Crystal record: Zr3CrO (Cmcm)

This crystal was built from Zr3AlO (Cmcm) by replacing Al by Cr.

The DFT code relaxed the cell in r2SCAN, with the DFT code's soft PAW datasets, plane waves to 500 eV, Gaussian smearing of 0.1 eV. A copy was also relaxed with the hybrid HSE12s and PBEsol.

Computing times, on virtual CPUs of a shared AMD EPYC server
Method | k-points | One run
r2SCAN | 10×10×4 | 2 min on 1 CPU
PBEsol | 10×10×4 | 65 s on 1 CPU
r2SCAN (second run) | 10×10×4 | 78 s on 1 CPU
HSE12s | 10×10×4 | 1.8 min on 8 CPUs
PBEsol+DMFT (w2dynamics) | 10×10×4 | not given
One run is the wall time to compute the 10-atom cell from scratch, at fixed geometry with those k-points, plus any analysis of its bands, orbitals and charges, which differs between methods. DMFT's k-points and times are for primitive cells, which can have fewer atoms, and one run covers its bands and all the iterations of its loop.

The properties listed below are for a state with no moment on Cr. HSE12s tends to make a metal's bands too wide and its moments too large, so a GGA is often nearer to measurement. HSE12s is a refit of the screened hybrid HSE06, with more exact exchange of half the range. The density of states is a broadened average over interpolated bands, and can be 20% or more from the value at the Fermi level itself.

The crystal is orthorhombic (Cmcm). Its primitive cell in JSON:
{"lattice_angstrom": [[-4.9274, -3.2218, 0.0], [5.8872, 0.0088, 0.0], [0.0, 0.0, 8.671]], "species": ["O", "O", "Cr", "Cr", "Zr", "Zr", "Zr", "Zr", "Zr", "Zr"], "fractional": [[0.0, 0.0, 0.0], [0.0, 0.0, 0.5], [0.2645, 0.7355, 0.25], [0.7355, 0.2645, 0.75], [0.9401, 0.0599, 0.25], [0.0599, 0.9401, 0.75], [0.6402, 0.3598, 0.059], [0.3598, 0.6402, 0.941], [0.3598, 0.6402, 0.559], [0.6402, 0.3598, 0.441]]}

Formation energy (eV/atom): r2SCAN gives −1.046, PBEsol gives −1.060
Volume per atom (Å³): r2SCAN gives 16.41, HSE12s gives 16.27, PBEsol gives 15.94
Bulk modulus (GPa): r2SCAN gives 155, PBEsol gives 160
Density of states within 0.4 eV of E_F (states/eV per atom): r2SCAN gives 0.85, HSE12s gives 0.56, PBEsol gives 0.93

It has no band gap in r2SCAN, and the states at the Fermi level are mainly Zr d and Cr d. It has none in HSE12s either. The machine-learned potential PET-OMat-S disagrees on the bulk modulus, giving 102 GPa. Dynamical mean-field theory (PBEsol+DMFT in w2dynamics; U = 5.7 eV and J = 0.7 eV on Cr d; a static U of 8 eV on O p) describes the paramagnet at 600 K. Such results depend on U and J, and some true Mott insulators stay metals. The paramagnet is a Fermi liquid. It has a mass enhancement of 1.3 and no large unscreened d moment.

At 0 K, PBEsol finds no imaginary vibration at the zone centre.